Relaxed structures: Ta2WRu

In Ta2WRu, one Ta atom in 16 was replaced by Ti, Mo or Hf. All runs used one cell of 32 atoms, in which the atoms and the lattice relaxed.

Ti substituting for Ta in Ta2WRu (P4/mmm), 1 in 16, relaxed in PBEsol:
{"group": "I4mm", "cell": {"a": 8.96, "c": 12.706}, "sites": [["Ru", "8d", 0, 0.249, 0.2502], ["Ru", "8d", 0, 0.2498, 0.7501], ["Ta", "2a", 0, 0, 0.1258], ["Ta", "2a", 0, 0, 0.6239], ["Ta", "2a", 0, 0, 0.8753], ["Ta", "4b", 0, 0.5, 0.1249], ["Ta", "4b", 0, 0.5, 0.3753], ["Ta", "8c", 0.249, 0.249, 0.3753], ["Ta", "8c", 0.25, 0.25, 0.6247], ["Ti", "2a", 0, 0, 0.3751], ["W", "8d", 0, 0.2494, 0.4997], ["W", "8d", 0, 0.2498, 0.9999]]}

Mo substituting for Ta in Ta2WRu (P4/mmm), 1 in 16, relaxed in PBEsol:
{"group": "I4mm", "cell": {"a": 8.965, "c": 12.698}, "sites": [["Mo", "2a", 0, 0, 0.3822], ["Ru", "8d", 0, 0.2503, 0.7496], ["Ru", "8d", 0, 0.2503, 0.2501], ["Ta", "2a", 0, 0, 0.127], ["Ta", "2a", 0, 0, 0.626], ["Ta", "2a", 0, 0, 0.8762], ["Ta", "4b", 0, 0.5, 0.1244], ["Ta", "4b", 0, 0.5, 0.3753], ["Ta", "8c", 0.2496, 0.2496, 0.3746], ["Ta", "8c", 0.25, 0.25, 0.6242], ["W", "8d", 0, 0.2481, 0.499], ["W", "8d", 0, 0.2505, 0.9999]]}

Hf substituting for Ta in Ta2WRu (P4/mmm), 1 in 16, relaxed in PBEsol:
{"group": "I4mm", "cell": {"a": 8.985, "c": 12.74}, "sites": [["Hf", "2a", 0, 0, 0.3712], ["Ru", "8d", 0, 0.2495, 0.7504], ["Ru", "8d", 0, 0.2528, 0.249], ["Ta", "2a", 0, 0, 0.1233], ["Ta", "2a", 0, 0, 0.6242], ["Ta", "2a", 0, 0, 0.8747], ["Ta", "4b", 0, 0.5, 0.1251], ["Ta", "4b", 0, 0.5, 0.3759], ["Ta", "8c", 0.2497, 0.2497, 0.8759], ["Ta", "8c", 0.25, 0.25, 0.1249], ["W", "8d", 0, 0.2495, 0.9999], ["W", "8d", 0, 0.252, 0.5011]]}
